CsAgSe (P63/mmc)

This crystal was built from KAgSe (P63/mmc) by replacing K by Cs.

Structure relaxed by HSE06 in the program VASP. Also run on that structure: r2SCAN+D3(BJ) (GPAW). Relaxed separately: r2SCAN (VASP) and the machine-learned potential PET-MAD-S 1.6.

Computing times, on virtual CPUs of a shared Intel Xeon server
Method | k-points | One run
HSE06 (VASP) | 4×4×2 | not given
r2SCAN (VASP) | 7×7×3 | not given
r2SCAN+D3(BJ) (GPAW) | 7×7×3 | 4.6 min on 2 CPUs
N12-SX (VASP) | 4×4×2 | not given
PET-MAD-S 1.6 | n/a | under 1 s on 1 CPU
One run is the wall time to compute the 6-atom cell from scratch, at fixed geometry with those k-points, plus any analysis of its bands, orbitals and charges, which differs between methods. Semilocal runs correct the energies, forces and stresses of HSE06 (VASP) for a coarse k-mesh, and a single run's time leaves them out.

The HSE06 k-mesh is coarse, which can put its gap about 0.05 eV off.

The crystal is hexagonal (P63/mmc). Its primitive cell in POSCAR format:
CsAgSe
1.0
4.5982 0 0
-2.2991 3.9822 0
0 0 10.7778
Cs Se Ag
2 2 2
Direct
0 0 0
0 0 0.5
0.3333 0.6667 0.75
0.6667 0.3333 0.25
0.3333 0.6667 0.25
0.6667 0.3333 0.75

Band gap (eV): HSE06 gives 1.21, r2SCAN gives 0.68, r2SCAN+D3(BJ) gives 0.67
Formation energy (eV/atom): HSE06 gives −0.801, r2SCAN gives −0.823, PET-MAD-S 1.6 gives −0.827
Volume per atom (Å³): HSE06 gives 32.89, r2SCAN gives 32.58, PET-MAD-S 1.6 gives 32.59
Bulk modulus (GPa): PET-MAD-S 1.6 gives 29
Harmonic-mean electron mass (m_e): r2SCAN gives 0.106
Harmonic-mean hole mass (m_e): r2SCAN gives 0.19
Shear modulus (GPa): PET-MAD-S 1.6 gives 16
Debye temperature from elasticity (K): PET-MAD-S 1.6 gives 178
Highest TO phonon at Γ (cm⁻¹): PET-MAD-S 1.6 gives 147

In HSE06 the gap is direct; the valence edge is mainly Se p and Ag d; the conduction edge is mainly Ag s and Se s. LDA in the program GPAW disagrees on the band gap, giving 0.06 eV. All-electron PBEsol in the program Elk disagrees on the band gap, giving 0.17 eV.

At 0 K, PBEsol in the program Quantum ESPRESSO finds no imaginary vibration at the zone centre.